Crystal record: CaAgZn2 (Fm-3m)

CaAgZn2 was built from MgAuZn2 (Fm-3m; itself made from AuAgCd2 by substitution) by replacing Au by Ag, then replacing Mg by Ca.

Structure relaxed by PBEsol in the program GPAW. Relaxed separately: the machine-learned potential MACE-MPA-0.

Computing times, on virtual CPUs of a shared server
Method | k-points | One run
PBEsol (GPAW) | 10×10×10 | 2 min on 2 CPUs
MACE-MPA-0 | n/a | under 1 s on 1 CPU
One run is the wall time to compute the 4-atom cell from scratch, at fixed geometry with those k-points, plus any analysis of its bands, orbitals and charges, which differs between methods.

A machine-learned potential finds that this structure, once disturbed, distorts and gains at least 48 meV per atom. The density of states is a broadened average over interpolated bands, and can be 20% or more from the value at the Fermi level itself. The Fermi velocity is from interpolated bands, which at times puts it 10 to 20% too low.

The crystal is cubic (Fm-3m). Its primitive cell in extended XYZ format, in Å:
4
Lattice="0 3.3221 3.3221 3.3221 0 3.3221 3.3221 3.3221 0" pbc="T T T"
Ca 0 0 0
Zn 1.661 1.661 1.661
Zn 4.983 4.983 4.983
Ag 3.322 3.322 3.322

Formation energy (eV/atom): PBEsol gives −0.147, MACE-MPA-0 gives −0.177
Volume per atom (Å³): PBEsol gives 18.33, MACE-MPA-0 gives 19.83
Bulk modulus (GPa): MACE-MPA-0 gives 43
Density of states at E_F (states/eV per atom): PBEsol gives 0.49
Highest phonon at Γ (cm⁻¹): MACE-MPA-0 gives 202
Mean Fermi velocity (10⁵ m/s): PBEsol gives 6.5

It has no band gap in PBEsol.

At 0 K, MACE-MPA-0 finds it unstable, with imaginary vibration in a supercell of 32 atoms (down to 42i cm⁻¹).